Triclinic Cu7GaAl4 from first principles

The starting structure is a calculated one from the Alexandria database (agm006088349).

Method
r2SCAN: meta-GGA DFT (our DFT code), gave the structure
PBEsol: plane-wave DFT (our DFT code), relaxed for itself
PET-OMat-S: machine-learned potential, relaxed for itself

Computing times, on virtual CPUs of a shared AMD EPYC server
Method | k-points | One run
r2SCAN (our DFT code) | 7×6×5 | 2.3 min on 1 CPU
r2SCAN (VASP) | 7×6×5 | not given
PBEsol (our DFT code) | 7×6×5 | 86 s on 1 CPU
r2SCAN (our DFT code, second run) | 7×6×5 | 90 s on 1 CPU
HSE06 (our DFT code) | 7×6×5 | 64 s on 8 CPUs
HISS (our DFT code) | 7×6×5 | 77 s on 8 CPUs
PET-OMat-S | n/a | under 1 s on 1 CPU
One run is the wall time to compute the 12-atom cell from scratch, at fixed geometry with those k-points, plus any analysis of its bands, orbitals and charges, which differs between methods.

The density of states is a broadened average over interpolated bands, and can be 20% or more from the value at the Fermi level itself.

Structure
The crystal is triclinic (P-1). Its primitive cell in POSCAR format:
Cu7GaAl4
1.0
4.6433 0.0023 0.0225
-0.026 5.1821 -0.0175
-1.4774 -0.1399 6.3329
Al Cu Ga
4 7 1
Direct
0.2221 0.0086 0.6809
0.7779 0.9914 0.3191
0.2978 0.2735 0.3366
0.7022 0.7265 0.6634
0 0 0
0.2126 0.5044 0.6654
0.7874 0.4956 0.3346
0.2769 0.7678 0.3369
0.7231 0.2322 0.6631
0.4953 0.7488 0.0005
0.5047 0.2512 0.9995
0 0.5 0

Stability
At 0 K, PBEsol finds no imaginary vibration at the zone centre.

Properties
Property | Method and value
Formation energy (eV/atom) | r2SCAN gives −0.180, PBEsol gives −0.181, PET-OMat-S gives −0.169
Volume per atom (Å³) | r2SCAN gives 12.71, PBEsol gives 12.64, PET-OMat-S gives 13.08
Bulk modulus (GPa) | PBEsol gives 136, PET-OMat-S gives 115
Density of states within 0.4 eV of E_F (states/eV per atom) | r2SCAN gives 0.21, PBEsol gives 0.23
Highest phonon at Γ (cm⁻¹) | PBEsol gives 357, PET-OMat-S gives 340

It has no band gap in r2SCAN. It has none in HSE06 or HISS either.